Relaxed structures: PtNi3O6

One point defect at a time was put into PtNi3O6: O vacancy (site 2 of 2); Pt-on-Ni antisite (site 1 of 3); Cu interstitial. The perfect cell has 40 atoms. Its lattice was held, and the atoms relaxed.

A neutral O vacancy (site 2 of 2) in PtNi3O6 (R3), 40-atom cell, spin-polarized, relaxed in r2SCAN:
39
Lattice="4.9914 -2.8818 4.4954 -4.9914 -2.8818 4.4954 0 -5.7636 -4.4954" pbc="T T T"
Ni -2.509 -7.2 -2.131
Ni 2.488 -7.225 -2.131
Ni 0.011 -2.878 -2.117
O -0.773 -7.391 -1.278
O 1.778 -5.621 -1.272
O -1.021 -4.297 -1.28
Pt 0 -5.76 -0.339
O -1.634 -8.779 0.901
O 3.34 -8.764 0.909
O -4.279 -7.164 0.911
O 0.745 -7.096 0.929
O -1.56 -5.672 0.927
O 3.427 -5.67 0.92
O 0.827 -4.431 0.928
O -1.768 -2.846 0.933
O 0.909 -1.305 0.993
Ni 0.036 -2.835 1.71
Ni -2.5 -7.212 1.757
Ni 2.508 -7.187 1.766
Ni -0.009 -5.794 2.339
O -0.76 -10.264 3.227
O 1.771 -8.498 3.224
O -1.008 -7.184 3.216
O -3.231 -5.932 3.212
O 1.712 -5.927 3.235
O 4.271 -4.183 3.243
O -3.491 -2.873 3.221
O 1.414 -2.908 3.215
Pt -2.421 -4.327 4.123
Pt 0.001 -8.647 4.169
Pt 2.48 -4.329 4.173
Ni -2.491 -7.201 4.435
Ni 2.496 -7.202 4.438
Ni -0.049 -2.881 4.463
O 0.862 -7.336 5.415
O -1.757 -5.727 5.396
O 0.888 -4.263 5.389
Ni 0.005 -5.782 6.275
Ni 0.007 -5.768 8.934

A neutral O vacancy (site 2 of 2) in PtNi3O6 (R3), 40-atom cell, spin-polarized, relaxed in PBEsol:
39
Lattice="4.9677 -2.8681 4.4568 -4.9677 -2.8681 4.4568 0 -5.7362 -4.4568" pbc="T T T"
Ni 2.468 -7.187 -2.155
Ni -2.497 -7.165 -2.15
Ni 0.019 -2.871 -2.126
O -0.774 -7.36 -1.302
O 1.781 -5.603 -1.29
O -1.014 -4.265 -1.285
Pt 0.003 -5.743 -0.348
O -1.64 -8.711 0.9
O 3.291 -8.728 0.938
O -4.236 -7.111 0.932
O 0.757 -7.12 0.9
O 3.413 -5.674 0.934
O -1.749 -2.805 0.947
O -1.531 -5.669 0.968
O 0.773 -4.423 0.979
O 0.919 -1.389 0.971
Ni -2.473 -7.171 1.78
Ni 2.463 -7.159 1.771
Ni 0.004 -2.862 1.765
Ni -0.044 -5.663 2.331
O -0.775 -10.216 3.177
O 1.77 -8.469 3.169
O -0.974 -7.103 3.157
O -3.202 -5.897 3.165
O 1.659 -5.89 3.162
O 4.264 -4.176 3.188
O 1.414 -2.885 3.157
O -3.453 -2.843 3.162
Pt 0 -8.601 4.11
Pt -2.368 -4.293 4.053
Pt 2.467 -4.311 4.105
Ni -2.471 -7.162 4.435
Ni 2.481 -7.166 4.431
Ni -4.952 -2.888 4.445
Ni -0.059 -2.88 4.404
O 0.88 -4.26 5.346
O 0.83 -7.291 5.399
O -1.711 -5.661 5.379
Ni 0.011 -5.746 6.258

A neutral Pt-on-Ni antisite (site 1 of 3) in PtNi3O6 (R3), 40-atom cell, spin-polarized, relaxed in r2SCAN:
{"group": "R3", "cell": {"a": 9.983, "c": 13.486}, "sites": [["Ni", "3a", 0, 0, 0.5079], ["Ni", "3a", 0, 0, 0.7933], ["Ni", "9b", 0.0008, 0.5013, 0.9953], ["Ni", "9b", 0.1661, 0.3344, 0.8431], ["Ni", "9b", 0.1673, 0.8297, 0.1316], ["O", "9b", 0.0013, 0.1786, 0.7349], ["O", "9b", 0.0015, 0.3542, 0.9059], ["O", "9b", 0.004, 0.6813, 0.734], ["O", "9b", 0.0105, 0.1616, 0.4009], ["O", "9b", 0.017, 0.831, 0.2385], ["O", "9b", 0.1556, 0.1535, 0.9027], ["O", "9b", 0.1662, 0.4851, 0.7374], ["O", "9b", 0.1707, 0.6869, 0.2389], ["Pt", "3a", 0, 0, 0.3084], ["Pt", "3a", 0, 0, 0.997], ["Pt", "9b", 0.0062, 0.5018, 0.3094]]}

A neutral Pt-on-Ni antisite (site 1 of 3) in PtNi3O6 (R3), 40-atom cell, spin-polarized, relaxed in PBEsol:
{"group": "R3", "cell": {"a": 9.935, "c": 13.37}, "sites": [["Ni", "3a", 0, 0, 0.5057], ["Ni", "3a", 0, 0, 0.7938], ["Ni", "9b", 0.0008, 0.5012, 0.9976], ["Ni", "9b", 0.1656, 0.3338, 0.8416], ["Ni", "9b", 0.166, 0.8291, 0.1334], ["O", "9b", 0.0031, 0.3548, 0.9039], ["O", "9b", 0.0041, 0.1786, 0.7368], ["O", "9b", 0.0064, 0.1587, 0.4028], ["O", "9b", 0.0065, 0.6815, 0.7361], ["O", "9b", 0.0153, 0.829, 0.2369], ["O", "9b", 0.1552, 0.1535, 0.901], ["O", "9b", 0.1641, 0.4848, 0.7382], ["O", "9b", 0.1725, 0.6866, 0.2371], ["Pt", "3a", 0, 0, 0.3068], ["Pt", "3a", 0, 0, 0.9977], ["Pt", "9b", 0.0062, 0.5016, 0.3079]]}
